Tetragonal Hf4Mn2Ir4NiPtAl4 from first principles

Hf4Mn2Ir4NiPtAl4 was derived from Hf2FeIr2NiAl2 (P-4m2) by replacing Fe by Mn, then replacing 50% of the Ni by Pt in an ordered pattern.

Method
r2SCAN: meta-GGA DFT (our DFT code), gave the structure
HSE06: hybrid DFT (our DFT code), relaxed for itself
PBEsol: plane-wave DFT (our DFT code), relaxed for itself

Computing times, on virtual CPUs of a shared AMD EPYC server
Method | k-points | One run
r2SCAN (our DFT code) | 5×5×5 | 2.3 min on 1 CPU
r2SCAN (VASP) | 5×5×5 | not given
PBEsol (our DFT code) | 5×5×5 | 85 s on 1 CPU
r2SCAN (our DFT code, second run) | 5×5×5 | 92 s on 1 CPU
HSE06 (our DFT code) | 5×5×5 | 2 min on 8 CPUs
One run is the wall time to compute the 16-atom cell from scratch, at fixed geometry with those k-points, plus any analysis of its bands, orbitals and charges, which differs between methods.

The properties listed below are for a state with no moment on Mn or Ni. The formation energy's elemental references include antiferromagnetic fcc Mn. HSE06 tends to make a metal's bands too wide and its moments too large, so a GGA is often nearer to measurement. The density of states is a broadened average over interpolated bands, and can be 20% or more from the value at the Fermi level itself.

Properties
Formation energy (eV/atom): r2SCAN gives −0.822, HSE06 gives −0.771, PBEsol gives −0.780
Volume per atom (Å³): r2SCAN gives 15.01, HSE06 gives 14.99, PBEsol gives 14.82
Density of states within 0.4 eV of E_F (states/eV per atom): r2SCAN gives 0.40, HSE06 gives 0.21, PBEsol gives 0.49

It has no band gap in r2SCAN. It has none in HSE06 either.

Stability
At 0 K, PBEsol finds no imaginary vibration at the zone centre.

Structure
The crystal is tetragonal (I-42m). Its primitive cell in extended XYZ format, in Å:
16
Lattice="-4.3724 4.3724 0 -4.3724 -4.3724 0 4.3724 0 6.2805" pbc="T T T"
Al -0.023 2.186 4.775
Al 0.023 -2.186 4.775
Al -6.559 -0.023 1.505
Al -2.186 0.023 1.505
Mn 0 0 0
Mn -4.372 0 0
Pt -2.186 -2.186 3.14
Ni -2.186 2.186 3.14
Hf -4.418 -2.186 1.536
Hf -4.327 2.186 1.536
Hf 2.186 -0.046 4.745
Hf -2.186 0.046 4.745
Ir -2.186 -2.186 0.034
Ir -2.186 -2.186 6.246
Ir 0 0 3.14
Ir -4.372 0 3.14